Sc2TaBiN4 (P-6m2)

Sc2TaBiN4 was built from Sc2TaSbN4 (P-6m2; itself made from ScTaN2 by substitution) by replacing Sb by Bi.

How was it computed?
VASP relaxed the cell in PBE, with PBE PAW potentials (N, Sc_sv, Ta_pv, Bi_d), a 520 eV cutoff, Gaussian smearing of 0.1 eV. A copy was also relaxed with the machine-learned potential PET-MAD-S 1.6.

Computing times, on virtual CPUs of a shared server
Method | k-points | One run
PBE (VASP) | 13×13×3 | 2.7 min on 1 CPU
MS2 (VASP) | 13×13×3 | 4.5 min on 4 CPUs
PET-MAD-S 1.6 | n/a | under 1 s on 1 CPU
One run is the wall time to compute the 8-atom cell from scratch, at fixed geometry with those k-points, plus any analysis of its bands, orbitals and charges, which differs between methods.

The density of states is a broadened average over interpolated bands, and can be 20% or more from the value at the Fermi level itself.

Where are the atoms?
data_Sc2TaBiN4
_symmetry_space_group_name_H-M 'P-6m2'
_symmetry_Int_Tables_number 187
_cell_length_a 3.188
_cell_length_b 3.188
_cell_length_c 11.238
_cell_angle_alpha 90
_cell_angle_beta 90
_cell_angle_gamma 120
loop_
_atom_site_label
_atom_site_fract_x
_atom_site_fract_y
_atom_site_fract_z
N1 0.6667 0.3333 0.1582
N2 0.3333 0.6667 0.3849
Sc1 0 0 0.2649
Bi1 0.3333 0.6667 0
Ta1 0.6667 0.3333 0.5

What is known of its stability?
At 0 K, PET-MAD-S 1.6 finds it unstable, with imaginary vibration at the zone centre (down to 32i cm⁻¹).

What does the calculation predict?
Property | Method and value
Formation energy (eV/atom) | PBE gives −0.979, PET-MAD-S 1.6 gives −1.209
Volume per atom (Å³) | PBE gives 12.36, PET-MAD-S 1.6 gives 12.23
Density of states at E_F (states/eV per atom) | PBE gives 0.28

It has no band gap in PBE.